Hexagonal TiPdSi from first principles

This crystal was built from TiCoSi (P63mc) by replacing Co by Pd.

r2SCAN: meta-GGA DFT (our DFT code), gave the structure
PBEsol: plane-wave DFT (our DFT code), relaxed for itself

Computing times, on virtual CPUs of a shared AMD EPYC server
Method | k-points | One run
r2SCAN (our DFT code) | 11×11×6 | 46 s on 1 CPU
PBEsol (our DFT code) | 11×11×6 | 30 s on 1 CPU
LAK (VASP) | 11×11×6 | not given
r2SCAN-L (VASP) | 11×11×6 | not given
HSE06 (our DFT code) | 9×9×5 | 59 s on 4 CPUs
HSEsol (our DFT code) | 9×9×5 | 43 s on 4 CPUs
One run is the wall time to compute the 6-atom cell from scratch, at fixed geometry with those k-points, plus any analysis of its bands, orbitals and charges, which differs between methods.

The plasma energy is the unscreened one, from the bands' slopes on the Fermi surface, which was sampled on a fine grid of its own, and not on the k-mesh. It is not the plasmon's energy, which is shifted by transitions between bands. Among metals that have been measured, Drude fits to optical data mostly come within 10% of such values for simple and noble metals. They are up to about 40% lower for transition metals and their compounds, and lower still for strongly correlated ones. The mean over directions is a root mean square. The resistivity is only the part that phonons cause in a perfect, ordered crystal, by the Boltzmann equation with harmonic phonons and no thermal expansion. In tests, half of 74 compounds measured 1.1 to 2 times r2SCAN's value, or 1.2 to 2.1 times PBEsol's, in part from their defects. A quarter measured more, carbides often several times as much, and a few about a third less than was computed. The mean over directions is the inverse of the mean conductivity, and is near a polycrystal's value.

Property | Method and value
Formation energy (eV/atom) | r2SCAN gives −0.755, PBEsol gives −0.800
Volume per atom (Å³) | r2SCAN gives 15.19, PBEsol gives 14.84
Resistivity from phonons at 300 K (mean over directions), in μΩ cm | PBEsol gives 48.1
Drude plasma energy (mean over directions), in eV | r2SCAN gives 1.93, PBEsol gives 2.25

It has no band gap in r2SCAN, and the states at the Fermi level are mainly Ti d. It has none in HSE06 or HSEsol either.

At 0 K, r2SCAN finds no imaginary vibration in a supercell of 192 atoms.

The crystal is hexagonal (P63mc). Its primitive cell in fractional coordinates:
a, b, c = 4.119, 4.119, 6.204 Å; α, β, γ = 90°, 90°, 120°
Si 0.3333 0.6667 0.7708
Si 0.6667 0.3333 0.2708
Ti 0 0 0.9916
Ti 0 0 0.4916
Pd 0.3333 0.6667 0.1753
Pd 0.6667 0.3333 0.6753